Crystal record: MnTl2V2O8 (P4bm)

The starting structure is that of V3Tl2O8 (P4bm), with the V on one of its sites replaced by Mn.

Method
VASP relaxed the atoms and the lattice in PBE+U, with PBE PAW potentials (O, V_pv, Mn_pv, Tl_d), a 520 eV cutoff, Gaussian smearing of 0.05 eV, U = 3.25 eV on V d, U = 3.9 eV on Mn d and 3×3×4 k-points along the computed cell's own vectors. r2SCAN was run once at that geometry, with no U, from the same starting spins. The spins are collinear and spin–orbit coupling is left out, so no moment has an orbital part. An atom's moment is the part within a sphere round it, so the atoms' moments needn't add up to the cell's. In a test, such moments on V to Ni lay typically 0.2 to 0.4 μB from measured ordered moments. In a test, a search of spin orders like the one below ended with antiparallel spins for three in four known antiferromagnets, and with parallel ones for seven in eight ferromagnets.

Computing times, on virtual CPUs of a shared Intel Xeon server
Method | k-points | Work | Runs | Total CPU time
PBE+U (VASP) | 3×3×4 | 1 cell of 26 atoms, relaxed | 3 | 1.7 h
r2SCAN (VASP) | 3×3×4 | 1 cell of 26 atoms, fixed geometry | 1 | 89 min
A total includes any relaxation, mostly from another method's geometry, and further runs for band edges, spin states, other properties or references, whose cells and meshes can differ.

The PBE+U formation energy is against the pure elements, each relaxed by the same method but with no U on V or Mn. It includes the fitted corrections of Wang et al. (2021) that the Materials Project uses: −0.687 eV for each O, −1.700 eV for each V and −1.668 eV for each Mn. In a test on known compounds, such values lay typically 0.05 eV per atom from measured enthalpies, and over 0.18 in one case of ten. It doesn't show whether the crystal is stable against other compounds.

Structure
The crystal is tetragonal (P4bm). Its 26-atom cell in JSON:
{"lattice_angstrom": [[8.9746, 0.0, 0.0], [0.0, 8.9746, 0.0], [0.0, 0.0, 5.728]], "species": ["O", "O", "O", "O", "O", "O", "O", "O", "O", "O", "O", "O", "O", "O", "O", "O", "V", "V", "V", "V", "Mn", "Mn", "Tl", "Tl", "Tl", "Tl"], "fractional": [[0.0, 0.5, 0.3968], [0.5, 0.0, 0.3968], [0.6338, 0.1338, 0.9961], [0.3662, 0.8662, 0.9961], [0.1338, 0.3662, 0.9961], [0.8662, 0.6338, 0.9961], [0.0891, 0.1894, 0.399], [0.9109, 0.8106, 0.399], [0.1894, 0.9109, 0.399], [0.4109, 0.6894, 0.399], [0.8106, 0.0891, 0.399], [0.5891, 0.3106, 0.399], [0.3106, 0.4109, 0.399], [0.6894, 0.5891, 0.399], [0.0, 0.0, 0.0307], [0.5, 0.5, 0.0307], [0.6354, 0.1354, 0.2871], [0.3646, 0.8646, 0.2871], [0.1354, 0.3646, 0.2871], [0.8646, 0.6354, 0.2871], [0.0, 0.0, 0.3257], [0.5, 0.5, 0.3257], [0.1754, 0.6754, 0.7708], [0.8246, 0.3246, 0.7708], [0.6754, 0.8246, 0.7708], [0.3246, 0.1754, 0.7708]]}

Spin moments in μB, in the same order of atoms:
PBE+U: 0.00 0.00 −0.02 −0.02 −0.02 −0.02 −0.03 −0.03 −0.03 −0.03 −0.03 −0.03 −0.03 −0.03 0.11 0.11 0.07 0.07 0.07 0.07 2.79 2.79 0.00 0.00 0.00 0.00
r2SCAN: 0.01 0.01 −0.02 −0.02 −0.02 −0.02 −0.01 −0.01 −0.01 −0.01 −0.01 −0.01 −0.01 −0.01 0.26 0.26 0.07 0.07 0.07 0.07 2.53 2.53 0.00 0.00 0.00 0.00

Results
Net spin moment of the 26-atom cell: PBE+U gives 6.00 μB, r2SCAN gives 6.00 μB
Formation energy: PBE+U gives −1.893 eV/atom
Volume: PBE+U gives 17.74 Å³ per atom

In PBE+U the state given has parallel spins, and a gap at the computed k-points. Its spins started with sizes of 3 μB on V and 5 μB on Mn. The crystal was first relaxed from a start with parallel spins, and one other pattern of signs was then tried at that geometry. The first state is the one given. The other had antiparallel spins that cancel, and lay 2 meV per atom of Mn above it. So small a difference leaves the true order open. The relaxation kept the symmetry of the atoms and their starting spins. Any distortions of under 0.02 Å were then averaged out.